Relaxed structures: ThOs2Si2

In ThOs2Si2, one Os atom in 10 was replaced by Co, Ru or Au. All runs used one cell of 25 atoms, in which the atoms and the lattice relaxed.

ThOs2Si2 (I4/mmm), relaxed in r2SCAN+rVV10:
{"group": "I4/mmm", "cell": {"a": 4.215, "c": 9.728}, "sites": [["Os", "4d", 0, 0.5, 0.25], ["Si", "4e", 0, 0, 0.3683], ["Th", "2a", 0, 0, 0]]}

Co substituting for Os in ThOs2Si2 (I4/mmm), 1 in 10, relaxed in r2SCAN:
{"group": "I-4", "cell": {"a": 9.39, "c": 9.781}, "sites": [["Co", "2c", 0, 0.5, 0.25], ["Os", "2d", 0, 0.5, 0.75], ["Os", "8g", 0.0991, 0.797, 0.2501], ["Os", "8g", 0.1004, 0.8009, 0.7488], ["Si", "4e", 0, 0, 0.1319], ["Si", "8g", 0.098, 0.3042, 0.3677], ["Si", "8g", 0.1005, 0.3001, 0.632], ["Th", "2b", 0, 0, 0.5], ["Th", "8g", 0.0993, 0.3015, 0.0001]]}

Co substituting for Os in ThOs2Si2 (I4/mmm), 1 in 10, relaxed in PBEsol:
{"group": "I-4", "cell": {"a": 9.316, "c": 9.746}, "sites": [["Co", "2c", 0, 0.5, 0.25], ["Os", "2d", 0, 0.5, 0.75], ["Os", "8g", 0.0993, 0.7974, 0.2502], ["Os", "8g", 0.1006, 0.8009, 0.7486], ["Si", "4e", 0, 0, 0.1298], ["Si", "8g", 0.0976, 0.3051, 0.3694], ["Si", "8g", 0.1004, 0.3002, 0.6296], ["Th", "2b", 0, 0, 0.5], ["Th", "8g", 0.0995, 0.3011, 0.9998]]}

Co substituting for Os in ThOs2Si2 (I4/mmm), 1 in 10, relaxed in r2SCAN+rVV10:
{"group": "I-4", "cell": {"a": 9.367, "c": 9.749}, "sites": [["Co", "2c", 0, 0.5, 0.25], ["Os", "2d", 0, 0.5, 0.75], ["Os", "8g", 0.0991, 0.797, 0.2501], ["Os", "8g", 0.1004, 0.8009, 0.7487], ["Si", "4e", 0, 0, 0.1314], ["Si", "8g", 0.0979, 0.3043, 0.3682], ["Si", "8g", 0.1005, 0.3001, 0.6314], ["Th", "2b", 0, 0, 0.5], ["Th", "8g", 0.0993, 0.3014, 0]]}

Ru substituting for Os in ThOs2Si2 (I4/mmm), 1 in 10, relaxed in r2SCAN:
{"group": "I-4", "cell": {"a": 9.445, "c": 9.754}, "sites": [["Os", "2d", 0, 0.5, 0.75], ["Os", "8g", 0.1, 0.8, 0.7499], ["Os", "8g", 0.1001, 0.7998, 0.2498], ["Ru", "2c", 0, 0.5, 0.25], ["Si", "4e", 0, 0, 0.1321], ["Si", "8g", 0.0997, 0.3003, 0.3671], ["Si", "8g", 0.0999, 0.3001, 0.6322], ["Th", "2b", 0, 0, 0.5], ["Th", "8g", 0.0998, 0.3003, 0.0004]]}

Ru substituting for Os in ThOs2Si2 (I4/mmm), 1 in 10, relaxed in PBEsol:
{"group": "I-4", "cell": {"a": 9.364, "c": 9.732}, "sites": [["Os", "2d", 0, 0.5, 0.75], ["Os", "8g", 0.1001, 0.8, 0.7499], ["Os", "8g", 0.1001, 0.7999, 0.2499], ["Ru", "2c", 0, 0.5, 0.25], ["Si", "4e", 0, 0, 0.1298], ["Si", "8g", 0.0995, 0.3006, 0.3694], ["Si", "8g", 0.0999, 0.3001, 0.6297], ["Th", "2b", 0, 0, 0.5], ["Th", "8g", 0.0999, 0.3002, 0.0003]]}

Ru substituting for Os in ThOs2Si2 (I4/mmm), 1 in 10, relaxed in r2SCAN+rVV10:
{"group": "I-4", "cell": {"a": 9.422, "c": 9.724}, "sites": [["Os", "2d", 0, 0.5, 0.75], ["Os", "8g", 0.1, 0.8, 0.7499], ["Os", "8g", 0.1001, 0.7998, 0.2498], ["Ru", "2c", 0, 0.5, 0.25], ["Si", "4e", 0, 0, 0.1316], ["Si", "8g", 0.0997, 0.3003, 0.3677], ["Si", "8g", 0.0999, 0.3001, 0.6316], ["Th", "2b", 0, 0, 0.5], ["Th", "8g", 0.0998, 0.3003, 0.0004]]}

Au substituting for Os in ThOs2Si2 (I4/mmm), 1 in 10, relaxed in r2SCAN:
{"group": "I-4", "cell": {"a": 9.409, "c": 9.896}, "sites": [["Au", "2c", 0, 0.5, 0.25], ["Os", "2d", 0, 0.5, 0.75], ["Os", "8g", 0.0979, 0.801, 0.7504], ["Os", "8g", 0.0984, 0.7948, 0.2486], ["Si", "4e", 0, 0, 0.1321], ["Si", "8g", 0.1019, 0.2991, 0.6335], ["Si", "8g", 0.104, 0.29, 0.3769], ["Th", "2b", 0, 0, 0.5], ["Th", "8g", 0.1005, 0.2964, 0.9958]]}

Au substituting for Os in ThOs2Si2 (I4/mmm), 1 in 10, relaxed in PBEsol:
{"group": "I-4", "cell": {"a": 9.339, "c": 9.855}, "sites": [["Au", "2c", 0, 0.5, 0.25], ["Os", "2d", 0, 0.5, 0.75], ["Os", "8g", 0.0981, 0.8011, 0.7504], ["Os", "8g", 0.0984, 0.795, 0.2485], ["Si", "4e", 0, 0, 0.1299], ["Si", "8g", 0.1018, 0.299, 0.6319], ["Si", "8g", 0.1036, 0.2907, 0.3784], ["Th", "2b", 0, 0, 0.5], ["Th", "8g", 0.1003, 0.2969, 0.9961]]}

Au substituting for Os in ThOs2Si2 (I4/mmm), 1 in 10, relaxed in r2SCAN+rVV10:
{"group": "I-4", "cell": {"a": 9.386, "c": 9.865}, "sites": [["Au", "2c", 0, 0.5, 0.25], ["Os", "2d", 0, 0.5, 0.75], ["Os", "8g", 0.0979, 0.801, 0.7504], ["Os", "8g", 0.0984, 0.7948, 0.2486], ["Si", "4e", 0, 0, 0.1315], ["Si", "8g", 0.1019, 0.2991, 0.6331], ["Si", "8g", 0.1039, 0.2902, 0.3773], ["Th", "2b", 0, 0, 0.5], ["Th", "8g", 0.1004, 0.2966, 0.9959]]}
